Relaxed structures from a DFT study of Cd on La's site in La2O3 (P-3m1)

They can include metastable forms and reference structures, such as a clean host or a free molecule. Learned potentials proposed many of the starting structures, and made any amorphous part.

A periodic cell (CdLa23O36, charge -1), relaxed in r2SCAN:
60
Lattice="7.8705 0 -6.1266 -3.9353 6.8161 -6.1266 3.9353 6.8161 6.1266" pbc="T T T"
O 1.951 5.697 -8.319
O 5.938 5.725 -8.31
O 3.937 9.088 -7.967
La 3.962 4.525 -7.625
La 1.951 7.931 -7.621
La 5.935 7.95 -7.623
O 5.739 3.5 -6.278
O 3.93 6.702 -6.089
O -0.022 6.811 -6.101
O 6.006 10.273 -6.087
La 3.937 9.088 -4.687
La 3.964 2.247 -4.614
La 5.89 5.627 -4.628
La -1.961 5.719 -4.608
La 1.969 5.673 -4.621
La -0.034 9.126 -4.629
La 7.879 9.09 -4.622
La 5.954 12.506 -4.626
Cd 7.873 2.271 -4.306
O 5.992 1.175 -3.987
O 7.861 4.444 -3.985
O 5.888 7.935 -4.013
O -2.045 8.008 -3.987
O 1.964 7.975 -4.013
O 3.957 11.352 -4.014
O -0.012 4.535 -3.939
O 3.92 4.509 -3.941
O 7.91 11.363 -3.939
O 3.958 2.221 -2.19
O 1.944 5.715 -2.201
O 5.925 5.689 -2.193
O 9.785 5.686 -2.187
O -0.001 9.064 -2.194
O 3.937 9.086 -2.241
O 7.854 9.051 -2.202
O 2.01 12.501 -2.198
O 0 2.271 -2.15
La 1.948 1.145 -1.458
La 0.007 4.52 -1.455
La 3.908 4.529 -1.5
La 7.86 4.571 -1.495
La 1.98 7.965 -1.535
La 5.888 7.956 -1.533
La 9.855 7.968 -1.461
La 3.943 11.344 -1.541
La 0.002 11.388 -1.499
O 2.131 3.502 -0.151
O 0.002 13.44 -0.152
O 5.809 3.478 0.038
O 0.017 6.796 0.026
O 3.943 6.849 -0.026
O 7.881 6.839 0.022
O 1.998 10.202 -0.025
O 5.87 10.212 -0.026
La 1.927 5.665 1.516
La 5.902 5.686 1.508
La 3.939 9.087 1.507
O 3.914 4.575 2.186
O 1.983 7.944 2.186
O 5.904 7.967 2.187

A periodic cell (CdLa23O36, charge +1), relaxed in r2SCAN:
60
Lattice="7.8705 0 -6.1266 -3.9353 6.8161 -6.1266 3.9353 6.8161 6.1266" pbc="T T T"
O 1.89 5.84 -8.446
O 5.88 5.67 -8.269
O 3.835 9.019 -8.292
La 3.869 4.573 -7.674
La 5.852 7.909 -7.624
La 1.971 7.939 -7.375
O 5.566 3.514 -6.168
O 0.037 6.814 -6.103
O 3.872 6.782 -6.109
O 7.819 6.836 -6.102
O 1.924 10.19 -6.107
O 2.016 3.478 -6.045
O 5.789 10.257 -6.049
O 7.05 0.811 -5.36
La 3.853 2.373 -4.716
La 5.808 12.364 -4.685
La 5.859 5.634 -4.614
La -1.968 5.663 -4.56
La 7.814 9.059 -4.611
Cd 8.251 2.462 -4.464
La 1.94 5.665 -4.502
La -0.015 9.097 -4.538
La 3.905 9.091 -4.539
O 7.875 4.532 -4.043
O 7.829 11.353 -4.001
O -0.027 4.546 -3.87
O 3.897 4.57 -3.856
O -1.929 7.914 -3.932
O 5.842 7.918 -3.944
O 1.95 7.953 -3.889
O 3.851 11.355 -3.914
O 4.105 2.177 -2.327
O 7.791 9.076 -2.192
O -0.028 2.283 -2.114
O 1.929 5.672 -2.057
O 5.935 5.662 -2.133
O 9.784 5.688 -2.119
O -0.045 9.093 -2.089
O 3.934 9.118 -2.102
O 1.917 12.561 -2.112
La 7.839 4.466 -1.552
La 2.017 1.228 -1.523
La 3.944 4.498 -1.473
La 5.858 7.926 -1.512
La 9.782 8.017 -1.477
La -0.018 11.342 -1.514
La 3.889 11.424 -1.492
La -0.033 4.531 -1.413
La 1.951 7.952 -1.447
O 2.141 3.344 -0.071
O 0.042 13.546 -0.072
O 3.946 6.808 0.041
O 1.985 10.267 0.001
O 7.902 6.899 0.168
La 1.969 5.718 1.545
La 5.868 5.746 1.544
La 3.895 9.121 1.543
O 3.917 4.56 2.224
O 1.938 7.97 2.158
O 5.867 8.021 2.182

A periodic cell (CdLa23O36, charge +3), relaxed in r2SCAN:
60
Lattice="7.8705 0 -6.1266 -3.9353 6.8161 -6.1266 3.9353 6.8161 6.1266" pbc="T T T"
O 1.897 5.838 -8.452
O 3.828 9.019 -8.363
O 5.874 5.665 -8.299
La 3.855 4.588 -7.677
La 5.85 7.897 -7.626
La 1.972 7.928 -7.392
O 5.546 3.51 -6.205
O 0.09 6.822 -6.092
O 3.867 6.801 -6.125
O 7.757 6.819 -6.112
O 1.966 10.156 -6.102
O 5.771 10.266 -6.057
O 2.033 3.477 -6.033
O 7.1 0.819 -5.374
La 3.842 2.364 -4.706
La 5.805 12.377 -4.696
La -1.967 5.64 -4.573
La 5.85 5.653 -4.609
La 7.8 9.056 -4.619
Cd 8.333 2.492 -4.467
La 1.935 5.664 -4.503
La 0.021 9.089 -4.536
La 3.908 9.095 -4.531
O 7.857 4.537 -4.042
O -1.905 7.899 -3.956
O 7.819 11.351 -4.005
O -0.029 4.536 -3.867
O 1.962 7.94 -3.856
O 5.837 7.914 -3.929
O 3.859 11.363 -3.906
O 3.897 4.566 -3.843
O 4.077 2.198 -2.291
O 7.779 9.089 -2.207
O -0.035 2.273 -2.117
O 5.921 5.659 -2.116
O 9.794 5.689 -2.134
O -0.043 9.081 -2.094
O 3.925 9.124 -2.083
O 1.929 12.567 -2.104
O 1.931 5.655 -2.041
La 7.838 4.467 -1.55
La 2.009 1.222 -1.52
La 3.95 4.508 -1.459
La 5.85 7.934 -1.502
La 9.754 8.023 -1.487
La -0.012 11.33 -1.516
La 3.907 11.43 -1.493
La -0.05 4.528 -1.409
La 1.949 7.946 -1.435
O 0.044 13.547 -0.073
O 2.071 3.355 -0.01
O 1.973 10.279 0.007
O 3.944 6.791 0.053
O 7.929 6.931 0.161
La 1.987 5.722 1.538
La 5.873 5.744 1.549
La 3.887 9.114 1.544
O 1.919 7.974 2.145
O 3.931 4.553 2.222
O 5.867 8.018 2.188

A periodic cell (CdLa23O36, atomic moments summing to 0.9 μB), relaxed in r2SCAN:
60
Lattice="7.8705 0 -6.1266 -3.9353 6.8161 -6.1266 3.9353 6.8161 6.1266" pbc="T T T"
O 1.908 5.82 -8.379
O 5.924 5.735 -8.327
O 3.847 9.044 -8.14
La 3.916 4.574 -7.651
La 5.861 7.946 -7.618
La 1.974 7.936 -7.364
O 5.687 3.699 -6.273
O 2.006 3.458 -6.097
O -0.01 6.837 -6.098
O 3.911 6.765 -6.095
O 7.87 6.815 -6.094
O 5.864 10.275 -6.073
O 6.202 1.128 -4.929
La 3.978 2.3 -4.702
La 5.897 5.638 -4.637
La -1.957 5.694 -4.58
La -0.063 9.113 -4.566
La 3.933 9.09 -4.561
La 7.874 9.065 -4.587
La 5.868 12.41 -4.642
La 1.968 5.639 -4.53
Cd 7.933 2.317 -4.351
O 7.907 4.479 -4.033
O -2.037 7.978 -3.967
O 1.952 7.954 -3.961
O 5.889 7.954 -3.967
O 7.865 11.35 -3.963
O -0.015 4.531 -3.899
O 3.914 4.504 -3.922
O 3.892 11.342 -3.909
O 4.132 2.16 -2.328
O 5.923 5.668 -2.219
O 0.001 2.263 -2.099
O 1.953 5.686 -2.12
O 9.803 5.715 -2.132
O -0.033 9.078 -2.117
O 3.93 9.096 -2.14
O 7.866 9.056 -2.14
O 1.945 12.542 -2.118
La 2.05 1.219 -1.518
La 3.962 4.494 -1.506
La 7.845 4.545 -1.522
La 1.963 7.947 -1.486
La 5.9 7.913 -1.512
La -0.018 11.342 -1.503
La 3.911 11.387 -1.493
La -0.035 4.536 -1.432
La 9.849 7.992 -1.4
O 2.257 3.362 -0.161
O 0.015 13.441 -0.073
O 5.823 3.43 0.034
O 7.7 6.721 0.011
O 3.969 6.817 0.029
O 1.989 10.234 -0.006
La 1.966 5.699 1.545
La 5.88 5.715 1.533
La 3.936 9.095 1.541
O 3.906 4.554 2.24
O 1.981 7.961 2.169
O 5.937 8.024 2.176

A periodic cell (CdLa23O36, charge +2, atomic moments summing to 0.9 μB), relaxed in r2SCAN:
60
Lattice="7.8705 0 -6.1266 -3.9353 6.8161 -6.1266 3.9353 6.8161 6.1266" pbc="T T T"
O 1.904 5.84 -8.444
O 5.88 5.666 -8.282
O 3.841 9.021 -8.32
La 3.86 4.587 -7.678
La 5.863 7.904 -7.619
La 1.977 7.935 -7.374
O 5.557 3.512 -6.191
O 0.074 6.817 -6.098
O 3.877 6.79 -6.117
O 7.799 6.839 -6.111
O 1.949 10.169 -6.107
O 2.035 3.473 -6.028
O 5.782 10.272 -6.043
O 7.075 0.832 -5.368
La 3.837 2.358 -4.703
La 5.809 12.382 -4.693
La -1.96 5.651 -4.565
La 5.859 5.66 -4.612
La 7.815 9.059 -4.613
Cd 8.312 2.476 -4.463
La 1.945 5.67 -4.507
La 0.02 9.099 -4.535
La 3.907 9.098 -4.534
O 7.864 4.534 -4.051
O 7.827 11.354 -3.998
O -0.019 4.544 -3.864
O 3.907 4.566 -3.853
O -1.9 7.906 -3.938
O 1.964 7.947 -3.869
O 5.845 7.925 -3.93
O 3.862 11.364 -3.909
O 4.089 2.187 -2.302
O 7.793 9.086 -2.192
O -0.028 2.283 -2.106
O 1.942 5.664 -2.052
O 5.93 5.666 -2.125
O 9.787 5.684 -2.131
O -0.038 9.097 -2.09
O 3.935 9.127 -2.091
O 1.929 12.562 -2.106
La 7.839 4.469 -1.555
La 2.016 1.218 -1.516
La 3.957 4.505 -1.467
La 5.856 7.934 -1.499
La 9.771 8.008 -1.478
La -0.016 11.343 -1.513
La 3.909 11.431 -1.491
La -0.03 4.543 -1.413
La 1.954 7.953 -1.438
O 0.038 13.545 -0.065
O 2.117 3.351 -0.039
O 3.944 6.803 0.049
O 1.988 10.281 0.014
O 7.914 6.923 0.17
La 1.98 5.725 1.54
La 5.877 5.748 1.54
La 3.891 9.117 1.547
O 3.929 4.563 2.223
O 1.932 7.973 2.161
O 5.863 8.017 2.196

A periodic cell (CdLa23O36, charge -3), relaxed in r2SCAN:
60
Lattice="7.8705 0 -6.1266 -3.9353 6.8161 -6.1266 3.9353 6.8161 6.1266" pbc="T T T"
O 1.941 5.65 -8.332
O 5.959 5.656 -8.203
La 1.912 7.903 -7.663
La 5.976 7.93 -7.663
La 3.918 4.521 -7.627
O 3.937 9.089 -7.562
O 5.44 3.47 -6.173
O -0.006 6.746 -6.175
O 3.863 6.582 -6.052
O 6.146 10.277 -6.051
Cd 7.871 2.272 -4.932
La 3.937 9.087 -4.817
La 3.94 2.247 -4.569
La 5.848 5.597 -4.64
La -1.945 5.695 -4.569
La 1.953 5.689 -4.639
La 7.868 9.07 -4.636
La -0.038 9.176 -4.638
La 6.005 12.486 -4.639
O 5.861 7.919 -4.095
O 1.963 8.003 -4.094
O 3.986 11.337 -4.099
O 5.803 1.069 -3.867
O 0.012 4.52 -3.918
O 3.882 4.507 -3.899
O 7.863 4.668 -3.865
O -1.852 7.897 -3.868
O 7.932 11.329 -3.896
O 3.935 9.088 -2.305
O -0.001 2.272 -2.211
O 1.927 5.741 -2.235
O 5.888 5.721 -2.206
O 7.84 9.021 -2.232
O 0.044 9.079 -2.206
O 2.046 12.505 -2.235
O 3.885 2.239 -2.076
O 9.836 5.738 -2.076
La 1.995 7.968 -1.567
La 5.875 7.966 -1.571
La 3.942 11.327 -1.569
La 3.921 4.572 -1.498
La 7.854 4.619 -1.536
La 0.035 11.357 -1.5
La 1.904 1.09 -1.445
La 0.074 4.514 -1.443
La 9.831 8.025 -1.443
O 3.951 6.914 -0.059
O 2.049 10.162 -0.056
O 5.813 10.186 -0.057
O 2.247 3.779 -0.049
O 0.062 6.847 -0.045
O 7.816 6.857 -0.045
O 0.182 13.194 -0.043
O 5.737 3.586 0.07
La 5.92 5.685 1.489
La 3.936 9.088 1.509
La 1.946 5.69 1.557
O 3.931 4.608 2.229
O 1.982 7.974 2.209
O 5.88 7.953 2.204

A periodic cell (CdLa23O36, charge -2, atomic moments summing to 0.6 μB), relaxed in r2SCAN:
60
Lattice="7.8705 0 -6.1266 -3.9353 6.8161 -6.1266 3.9353 6.8161 6.1266" pbc="T T T"
O 1.938 5.672 -8.331
O 5.952 5.703 -8.263
La 3.943 4.517 -7.622
La 1.929 7.908 -7.638
La 5.964 7.943 -7.636
O 3.937 9.086 -7.526
O 5.572 3.479 -6.214
O -0.044 6.791 -6.138
O 3.89 6.557 -6.047
O 6.151 10.311 -6.045
Cd 7.873 2.273 -4.776
La 3.935 9.086 -4.776
La 3.982 2.238 -4.589
La 5.862 5.601 -4.634
La -1.964 5.738 -4.585
La 1.964 5.677 -4.64
La 7.878 9.085 -4.64
La -0.045 9.162 -4.633
La 5.996 12.5 -4.634
O 5.871 7.928 -4.073
O 1.965 7.993 -4.072
O 3.977 11.341 -4.076
O 5.973 1.155 -3.897
O -0.012 4.532 -3.937
O 3.9 4.493 -3.912
O 7.852 4.472 -3.893
O -2.014 8.004 -3.895
O 7.933 11.351 -3.909
O 3.936 9.088 -2.282
O 0.001 2.272 -2.192
O 1.927 5.73 -2.229
O 5.909 5.713 -2.205
O 7.849 9.026 -2.229
O 0.027 9.066 -2.204
O 2.036 12.508 -2.23
O 3.928 2.22 -2.139
O 9.796 5.71 -2.135
La 1.999 7.967 -1.551
La 5.876 7.969 -1.552
La 3.938 11.327 -1.557
La 1.927 1.116 -1.471
La 0.038 4.519 -1.469
La 3.912 4.552 -1.496
La 7.848 4.598 -1.509
La 9.843 7.998 -1.47
La 0.022 11.378 -1.494
O 2.193 3.661 -0.091
O 3.952 6.884 -0.054
O 2.023 10.178 -0.055
O 5.836 10.203 -0.056
O 0.106 13.306 -0.088
O 0.045 6.789 -0.012
O 7.874 6.867 -0.015
O 5.703 3.577 0.077
La 1.914 5.655 1.542
La 5.907 5.683 1.487
La 3.938 9.088 1.496
O 3.911 4.6 2.217
O 1.986 7.946 2.19
O 5.901 7.967 2.187

A periodic cell (CdLa23O36, charge +2, atomic moments summing to 0.9 μB), relaxed in r2SCAN:
60
Lattice="7.8705 0 -6.1266 -3.9353 6.8161 -6.1266 3.9353 6.8161 6.1266" pbc="T T T"
O 3.9 9.472 -8.53
O 5.913 5.691 -8.286
O 1.974 5.703 -8.212
La 5.812 7.951 -7.733
La 3.918 4.56 -7.627
La 1.891 7.998 -7.595
O 0.018 6.916 -6.178
O 3.987 7.032 -6.215
O 5.818 10.225 -6.177
O 6.126 3.369 -6.051
O 7.891 6.525 -5.931
Cd 7.759 1.944 -5.01
La 3.996 2.281 -4.613
La -1.989 5.67 -4.615
La 1.949 5.714 -4.637
La 5.93 5.719 -4.619
La -0.084 9.087 -4.612
La 3.935 9.098 -4.571
La 7.897 9.097 -4.619
La 5.93 12.568 -4.506
O 3.969 4.608 -4.079
O 0 4.571 -4.038
O -2.128 7.968 -4.028
O 1.934 7.995 -3.966
O 5.92 7.968 -3.951
O 3.934 11.409 -3.959
O 7.856 11.369 -3.941
O 5.954 1.157 -3.847
O 7.957 3.603 -3.439
O 9.717 5.656 -2.257
O 0.024 2.276 -2.237
O 3.935 2.325 -2.203
O 1.99 5.713 -2.234
O 6.028 5.706 -2.239
O 7.914 9.131 -2.174
O -0.07 8.991 -2.11
O 3.93 9.083 -2.121
O 1.926 12.513 -2.114
La 3.972 4.593 -1.558
La 9.876 7.946 -1.576
La 1.975 1.176 -1.52
La 0.044 4.521 -1.509
La 1.969 7.959 -1.532
La 5.948 8.011 -1.511
La -0.062 11.331 -1.476
La 3.908 11.372 -1.484
La 7.861 4.752 -1.128
O 2.068 3.555 -0.071
O 11.697 6.781 -0.103
O 5.928 10.199 -0.054
O 5.909 3.441 -0.032
O 7.928 6.901 0.007
O 1.902 10.237 -0.012
O 3.916 6.701 0.066
La 2.034 5.664 1.459
La 3.966 9.096 1.477
La 5.839 5.696 1.609
O 1.987 7.945 2.111
O 5.938 7.963 2.159
O 3.931 4.5 2.263

A periodic cell (CdLa23O36, charge +2, atomic moments summing to 0.9 μB), relaxed in r2SCAN:
60
Lattice="7.8705 0 -6.1266 -3.9353 6.8161 -6.1266 3.9353 6.8161 6.1266" pbc="T T T"
O 3.919 9.512 -8.572
O 5.913 5.691 -8.293
O 1.973 5.707 -8.221
La 5.829 7.947 -7.73
La 3.924 4.556 -7.633
La 1.889 7.994 -7.588
O 0.016 6.911 -6.173
O 3.979 7.03 -6.221
O 5.823 10.213 -6.183
O 6.076 3.394 -6.078
O 7.886 6.543 -5.937
Cd 7.779 1.945 -5.026
La 4.003 2.288 -4.612
La -1.986 5.665 -4.619
La 1.95 5.712 -4.623
La 5.922 5.709 -4.606
La -0.091 9.079 -4.606
La 3.932 9.095 -4.57
La 7.893 9.08 -4.625
La 5.936 12.575 -4.506
O 0.002 4.565 -4.029
O 3.967 4.615 -4.047
O -2.113 7.958 -4.014
O 1.933 7.994 -3.96
O 3.937 11.408 -3.974
O 7.854 11.361 -3.951
O 5.913 7.961 -3.947
O 5.968 1.165 -3.841
O 7.921 3.645 -3.456
O 9.716 5.648 -2.255
O 0.019 2.27 -2.238
O 3.936 2.324 -2.194
O 1.987 5.71 -2.215
O 6.019 5.7 -2.218
O 7.909 9.125 -2.185
O -0.062 9.001 -2.108
O 3.936 9.092 -2.122
O 1.929 12.509 -2.124
La 9.874 7.942 -1.579
La 1.973 1.172 -1.521
La 0.04 4.514 -1.502
La 3.966 4.596 -1.545
La 1.973 7.96 -1.527
La 5.945 8.01 -1.506
La -0.059 11.336 -1.482
La 3.908 11.38 -1.492
La 7.865 4.76 -1.11
O 2.028 3.528 -0.055
O 11.706 6.775 -0.109
O 5.925 3.419 -0.043
O 7.931 6.911 0.006
O 1.909 10.234 -0.013
O 5.943 10.204 -0.046
O 3.922 6.707 0.062
La 2.039 5.657 1.468
La 3.961 9.098 1.479
La 5.845 5.702 1.608
O 1.992 7.935 2.107
O 3.936 4.499 2.249
O 5.938 7.966 2.16

A periodic cell (CdLa23O36, charge -1), relaxed in r2SCAN:
60
Lattice="7.8705 0 -6.1266 -3.9353 6.8161 -6.1266 3.9353 6.8161 6.1266" pbc="T T T"
O 1.945 5.688 -8.332
O 5.941 5.724 -8.327
La 3.965 4.525 -7.637
La 1.933 7.923 -7.629
La 5.949 7.936 -7.63
O 3.937 9.087 -7.586
O 5.793 3.459 -6.278
O 3.935 6.562 -6.065
O -0.048 6.836 -6.113
O 7.874 6.761 -6.116
O 6.12 10.349 -6.065
La 3.934 9.086 -4.752
La 3.983 2.228 -4.617
Cd 7.875 2.268 -4.567
La 5.882 5.615 -4.641
La -1.955 5.741 -4.616
La 1.985 5.66 -4.642
La -0.043 9.136 -4.639
La 7.882 9.112 -4.645
La 5.969 12.512 -4.639
O 5.877 7.944 -4.062
O 1.974 7.979 -4.06
O 3.957 11.34 -4.064
O -0.015 4.541 -3.972
O 6.042 1.202 -3.936
O 7.857 4.388 -3.94
O 3.924 4.479 -3.939
O -2.088 8.038 -3.938
O 7.93 11.382 -3.942
O 3.936 9.086 -2.262
O 3.954 2.218 -2.2
O -0.002 2.274 -2.193
O 1.949 5.715 -2.222
O 5.918 5.698 -2.206
O 9.78 5.689 -2.202
O 0.008 9.068 -2.204
O 7.851 9.055 -2.228
O 2.009 12.495 -2.224
La 1.988 7.958 -1.561
La 5.891 7.966 -1.561
La 3.934 11.339 -1.567
La 1.942 1.141 -1.5
La 0.007 4.523 -1.497
La 3.906 4.53 -1.508
La 7.858 4.588 -1.505
La 9.853 7.97 -1.501
La 0.001 11.397 -1.509
O 2.064 3.469 -0.154
O 0.009 13.52 -0.152
O 3.939 6.861 -0.052
O 2.009 10.203 -0.053
O 5.864 10.204 -0.054
O 7.914 6.848 0.01
O 5.687 3.536 0.061
La 1.903 5.658 1.509
La 5.88 5.677 1.484
La 3.936 9.088 1.486
O 3.884 4.585 2.185
O 1.978 7.936 2.152
O 5.909 7.968 2.153

A periodic cell (CdLa23O36, charge -1), relaxed in r2SCAN:
60
Lattice="7.8705 0 -6.1266 -3.9353 6.8161 -6.1266 3.9353 6.8161 6.1266" pbc="T T T"
O 1.966 5.67 -8.288
O 5.961 5.707 -8.28
La 3.978 4.519 -7.602
La 1.963 7.913 -7.598
La 5.957 7.926 -7.596
O 3.956 9.076 -7.472
O 5.869 3.419 -6.215
O -0.039 6.823 -6.086
O 3.954 6.534 -6.031
O 6.156 10.343 -6.028
La 3.953 9.076 -4.717
La 4.017 2.213 -4.576
Cd 7.884 2.276 -4.614
La 2.007 5.643 -4.61
La 5.909 5.604 -4.591
La -1.94 5.734 -4.572
La -0.032 9.115 -4.592
La 7.897 9.102 -4.605
La 5.989 12.501 -4.594
O 5.899 7.931 -4.025
O 1.991 7.961 -4.032
O 3.973 11.33 -4.032
O 6.076 1.194 -3.89
O 7.876 4.375 -3.884
O 0.004 4.527 -3.947
O 3.951 4.46 -3.907
O -2.095 8.032 -3.894
O 7.949 11.371 -3.895
O 3.973 2.203 -2.161
O 0.024 2.253 -2.176
O 1.974 5.693 -2.19
O 5.936 5.685 -2.159
O 9.803 5.678 -2.162
O 0.023 9.045 -2.167
O 7.874 9.049 -2.178
O 3.951 9.074 -2.217
O 2.022 12.481 -2.191
La 1.964 1.124 -1.478
La 0.03 4.498 -1.475
La 3.932 4.511 -1.479
La 7.883 4.573 -1.464
La 2.008 7.94 -1.533
La 5.904 7.959 -1.529
La 9.88 7.958 -1.475
La 3.948 11.323 -1.533
La 0.016 11.375 -1.479
O 2.043 3.44 -0.096
O 0.028 13.516 -0.098
O 0.03 6.743 0.041
O 3.955 6.833 -0.017
O 7.942 6.838 0.037
O 2.005 10.195 -0.019
O 5.891 10.196 -0.026
O 5.689 3.528 0.097
La 5.894 5.657 1.519
La 3.955 9.073 1.514
La 1.921 5.643 1.551
O 3.897 4.565 2.22
O 1.995 7.925 2.181
O 5.936 7.952 2.176

A periodic cell (CdLa23O36, charge -2, atomic moments summing to 0.6 μB), relaxed in r2SCAN:
60
Lattice="7.8705 0 -6.1266 -3.9353 6.8161 -6.1266 3.9353 6.8161 6.1266" pbc="T T T"
O 1.934 5.688 -8.353
O 5.94 5.7 -8.298
O 3.936 9.092 -7.812
La 3.931 4.534 -7.654
La 1.941 7.932 -7.677
La 5.945 7.95 -7.673
O 5.562 3.534 -6.234
O 3.89 6.646 -6.089
O -0.047 6.803 -6.149
O 6.077 10.27 -6.092
La 3.932 9.094 -4.771
Cd 7.876 2.286 -4.719
La 5.868 5.621 -4.662
La 1.954 5.689 -4.658
La 7.876 9.085 -4.661
La -0.041 9.157 -4.662
La 5.977 12.51 -4.663
La 3.969 2.254 -4.622
La -1.969 5.736 -4.616
O 5.874 7.945 -4.071
O 1.962 7.992 -4.075
O 3.967 11.353 -4.077
O -0.013 4.539 -3.957
O 5.932 1.144 -3.95
O 3.891 4.521 -3.944
O 7.852 4.517 -3.946
O -1.988 7.992 -3.946
O 7.915 11.348 -3.948
O 3.932 9.097 -2.306
O 3.925 2.236 -2.173
O -0.005 2.28 -2.203
O 1.922 5.733 -2.242
O 5.908 5.72 -2.224
O 9.802 5.714 -2.17
O 7.853 9.039 -2.241
O 0.019 9.072 -2.229
O 2.026 12.519 -2.244
La 1.986 7.975 -1.57
La 5.878 7.975 -1.574
La 3.939 11.342 -1.578
La 1.927 1.135 -1.478
La 0.023 4.527 -1.475
La 3.917 4.559 -1.525
La 7.847 4.587 -1.548
La 9.845 7.992 -1.474
La 0.014 11.377 -1.526
O 2.209 3.648 -0.125
O 3.946 6.897 -0.076
O 2.024 10.186 -0.076
O 5.827 10.213 -0.074
O 0.075 13.305 -0.127
O 5.773 3.549 0.028
O 0.039 6.801 -0.031
O 7.87 6.864 -0.028
La 1.922 5.666 1.508
La 5.906 5.69 1.467
La 3.932 9.094 1.481
O 3.922 4.601 2.179
O 1.982 7.954 2.173
O 5.894 7.972 2.166

A periodic cell (CdLa47O72, charge -1), relaxed in r2SCAN:
120
Lattice="-11.8058 -6.8161 0 0 -13.6322 0 -7.8705 0 12.2532" pbc="T T T"
O -11.812 -13.657 0.024
O -3.912 -13.626 0.022
O -7.889 -6.8 0.024
La -9.848 -14.808 1.506
La -5.893 -14.766 1.502
La -11.808 -11.371 1.502
La -7.872 -11.361 1.493
La -3.897 -11.349 1.504
La -1.959 -7.988 1.506
La -9.867 -7.925 1.505
La -5.911 -7.945 1.502
La -7.907 -4.535 1.507
La -3.936 -4.545 1.5
La -1.941 -1.111 1.507
Cd -11.806 -18.177 1.795
O -11.807 -15.989 2.146
O -1.896 -12.455 2.147
O -9.912 -5.639 2.146
O -7.86 -15.9 2.18
O -9.838 -12.514 2.155
O -5.89 -12.488 2.154
O -11.807 -9.1 2.18
O -7.885 -9.082 2.155
O -3.945 -9.082 2.179
O -5.916 -5.671 2.164
O -1.969 -5.695 2.164
O -3.922 -2.267 2.164
O -13.763 -14.777 3.948
O -9.848 -14.778 3.947
O -5.893 -14.76 3.948
O -11.805 -11.374 3.948
O -7.872 -11.361 3.935
O -3.925 -11.363 3.946
O -9.842 -7.941 3.947
O -5.916 -7.947 3.948
O -3.936 -4.544 3.948
O -13.772 -7.938 3.951
O -7.885 -4.551 3.95
O -11.809 -18.177 4.261
La -13.789 -19.318 4.63
La -11.807 -15.892 4.627
La -7.863 -15.901 4.623
La -13.775 -12.5 4.607
La -9.835 -12.502 4.603
La -5.902 -12.491 4.602
La -11.807 -9.097 4.624
La -7.876 -9.091 4.601
La -3.943 -9.083 4.623
La -9.829 -5.688 4.628
La -5.907 -5.678 4.607
La -3.932 -2.27 4.607
O -11.8 -13.628 6.122
O -7.868 -13.626 6.105
O -3.945 -13.627 6.122
O -13.773 -10.224 6.102
O -9.834 -10.23 6.105
O -5.911 -10.226 6.106
O -7.871 -6.825 6.122
O -3.936 -6.817 6.103
O -5.904 -3.408 6.103
O -13.859 -16.986 6.16
O -11.809 -6.916 6.162
O -9.752 -3.362 6.161
La -15.747 -18.168 7.641
La -13.791 -14.782 7.634
La -9.83 -14.769 7.641
La -15.743 -11.359 7.626
La -11.798 -11.386 7.644
La -7.871 -11.36 7.647
La -13.753 -7.96 7.633
La -9.843 -7.961 7.641
La -5.93 -7.947 7.645
La -11.806 -4.545 7.595
La -7.875 -4.524 7.634
La -5.887 -1.116 7.645
O -15.77 -15.893 8.301
O -11.809 -15.918 8.261
O -13.785 -12.498 8.281
O -9.823 -12.492 8.308
O -5.916 -12.484 8.309
O -15.735 -9.095 8.28
O -11.802 -9.119 8.3
O -7.875 -9.105 8.309
O -13.761 -5.676 8.261
O -9.849 -5.671 8.261
O -5.9 -5.671 8.281
O -7.847 -2.253 8.301
O -15.73 -18.196 10.066
O -13.754 -14.764 10.075
O -9.862 -14.769 10.065
O -17.74 -14.745 10.073
O -15.742 -11.359 10.076
O -11.812 -11.399 10.073
O -7.871 -11.361 10.107
O -17.674 -7.938 10.074
O -13.787 -7.937 10.075
O -9.828 -7.932 10.066
O -7.878 -4.564 10.076
O -11.807 -4.545 10.052
La -15.764 -15.907 10.742
La -11.802 -15.911 10.73
La -17.712 -12.495 10.737
La -13.774 -12.499 10.737
La -15.739 -9.086 10.737
La -11.792 -9.106 10.741
La -13.771 -5.674 10.73
La -9.846 -5.681 10.73
La -7.863 -2.252 10.743
La -17.727 -19.295 10.8
La -9.815 -12.491 10.799
La -7.879 -9.113 10.8
O -17.55 -16.952 12.136
O -9.996 -10.132 12.135
O -7.874 -0.183 12.136
O -15.735 -13.63 12.245
O -17.71 -10.233 12.247
O -13.78 -10.218 12.245
O -11.814 -6.805 12.249
O -9.845 -3.421 12.25
O -13.76 -3.408 12.25
